Relaxed structures: TaCoCuAl

In TaCoCuAl, one Co atom in 8 was replaced by Mn, Rh or Ir. All runs used one cell of 32 atoms, in which the atoms and the lattice relaxed.

TaCoCuAl (F-43m), relaxed in PBEsol:
{"group": "F-43m", "cell": {"a": 5.942}, "sites": [["Al", "4b", 0, 0, 0.5], ["Co", "4d", 0.25, 0.25, 0.75], ["Cu", "4c", 0.25, 0.25, 0.25], ["Ta", "4a", 0, 0, 0]]}

TaCoCuAl (F-43m), relaxed in HSE06:
{"group": "F-43m", "cell": {"a": 5.953}, "sites": [["Al", "4b", 0, 0, 0.5], ["Co", "4d", 0.25, 0.25, 0.75], ["Cu", "4c", 0.25, 0.25, 0.25], ["Ta", "4a", 0, 0, 0]]}

Mn substituting for Co in TaCoCuAl (F-43m), 1 in 8, spin-polarized, relaxed in r2SCAN (doubtful):
{"group": "F-43m", "cell": {"a": 11.953}, "sites": [["Al", "16e", 0.1251, 0.1251, 0.3749], ["Al", "16e", 0.1256, 0.1256, 0.8744], ["Co", "4c", 0.25, 0.25, 0.25], ["Co", "24f", 0, 0, 0.2487], ["Cu", "4a", 0, 0, 0], ["Cu", "4b", 0, 0, 0.5], ["Cu", "24g", 0.001, 0.25, 0.75], ["Mn", "4d", 0.25, 0.25, 0.75], ["Ta", "16e", 0.1238, 0.1238, 0.6238], ["Ta", "16e", 0.1239, 0.1239, 0.1239]]}

Mn substituting for Co in TaCoCuAl (F-43m), 1 in 8, spin-polarized, relaxed in PBEsol (doubtful):
{"group": "F-43m", "cell": {"a": 11.895}, "sites": [["Al", "16e", 0.125, 0.125, 0.875], ["Al", "16e", 0.1255, 0.1255, 0.3745], ["Co", "4c", 0.25, 0.25, 0.25], ["Co", "24f", 0, 0, 0.2489], ["Cu", "4a", 0, 0, 0], ["Cu", "4b", 0, 0, 0.5], ["Cu", "24g", 0.0035, 0.25, 0.75], ["Mn", "4d", 0.25, 0.25, 0.75], ["Ta", "16e", 0.1244, 0.1244, 0.6244], ["Ta", "16e", 0.1252, 0.1252, 0.1252]]}

Rh substituting for Co in TaCoCuAl (F-43m), 1 in 8, relaxed in r2SCAN:
{"group": "F-43m", "cell": {"a": 11.96}, "sites": [["Al", "16e", 0.1229, 0.1229, 0.8771], ["Al", "16e", 0.126, 0.126, 0.374], ["Co", "4c", 0.25, 0.25, 0.25], ["Co", "24f", 0, 0, 0.2505], ["Cu", "4a", 0, 0, 0], ["Cu", "4b", 0, 0, 0.5], ["Cu", "24g", 0.0031, 0.25, 0.75], ["Rh", "4d", 0.25, 0.25, 0.75], ["Ta", "16e", 0.122, 0.122, 0.622], ["Ta", "16e", 0.1256, 0.1256, 0.1256]]}

Rh substituting for Co in TaCoCuAl (F-43m), 1 in 8, relaxed in PBEsol:
{"group": "F-43m", "cell": {"a": 11.927}, "sites": [["Al", "16e", 0.1228, 0.1228, 0.8772], ["Al", "16e", 0.126, 0.126, 0.374], ["Co", "4c", 0.25, 0.25, 0.25], ["Co", "24f", 0, 0, 0.2504], ["Cu", "4a", 0, 0, 0], ["Cu", "4b", 0, 0, 0.5], ["Cu", "24g", 0.0034, 0.25, 0.75], ["Rh", "4d", 0.25, 0.25, 0.75], ["Ta", "16e", 0.1219, 0.1219, 0.6219], ["Ta", "16e", 0.1257, 0.1257, 0.1257]]}

Rh substituting for Co in TaCoCuAl (F-43m), 1 in 8, relaxed in HSE06:
{"group": "F-43m", "cell": {"a": 11.951}, "sites": [["Al", "16e", 0.123, 0.123, 0.877], ["Al", "16e", 0.1261, 0.1261, 0.3739], ["Co", "4c", 0.25, 0.25, 0.25], ["Co", "24f", 0, 0, 0.2506], ["Cu", "4a", 0, 0, 0], ["Cu", "4b", 0, 0, 0.5], ["Cu", "24g", 0.0034, 0.25, 0.75], ["Rh", "4d", 0.25, 0.25, 0.75], ["Ta", "16e", 0.122, 0.122, 0.622], ["Ta", "16e", 0.1258, 0.1258, 0.1258]]}

Ir substituting for Co in TaCoCuAl (F-43m), 1 in 8, relaxed in r2SCAN:
{"group": "F-43m", "cell": {"a": 11.968}, "sites": [["Al", "16e", 0.1225, 0.1225, 0.8775], ["Al", "16e", 0.1259, 0.1259, 0.3741], ["Co", "4c", 0.25, 0.25, 0.25], ["Co", "24f", 0, 0, 0.25], ["Cu", "4a", 0, 0, 0], ["Cu", "4b", 0, 0, 0.5], ["Cu", "24g", 0.002, 0.25, 0.75], ["Ir", "4d", 0.25, 0.25, 0.75], ["Ta", "16e", 0.122, 0.122, 0.622], ["Ta", "16e", 0.1255, 0.1255, 0.1255]]}

Ir substituting for Co in TaCoCuAl (F-43m), 1 in 8, relaxed in PBEsol:
{"group": "F-43m", "cell": {"a": 11.935}, "sites": [["Al", "16e", 0.1223, 0.1223, 0.8777], ["Al", "16e", 0.126, 0.126, 0.374], ["Co", "4c", 0.25, 0.25, 0.25], ["Co", "24f", 0, 0, 0.2499], ["Cu", "4a", 0, 0, 0], ["Cu", "4b", 0, 0, 0.5], ["Cu", "24g", 0.0025, 0.25, 0.75], ["Ir", "4d", 0.25, 0.25, 0.75], ["Ta", "16e", 0.1219, 0.1219, 0.6219], ["Ta", "16e", 0.1256, 0.1256, 0.1256]]}

Ir substituting for Co in TaCoCuAl (F-43m), 1 in 8, relaxed in HSE06:
{"group": "F-43m", "cell": {"a": 11.959}, "sites": [["Al", "16e", 0.1224, 0.1224, 0.8776], ["Al", "16e", 0.126, 0.126, 0.374], ["Co", "4c", 0.25, 0.25, 0.25], ["Co", "24f", 0, 0, 0.25], ["Cu", "4a", 0, 0, 0], ["Cu", "4b", 0, 0, 0.5], ["Cu", "24g", 0.0025, 0.25, 0.75], ["Ir", "4d", 0.25, 0.25, 0.75], ["Ta", "16e", 0.122, 0.122, 0.622], ["Ta", "16e", 0.1256, 0.1256, 0.1256]]}
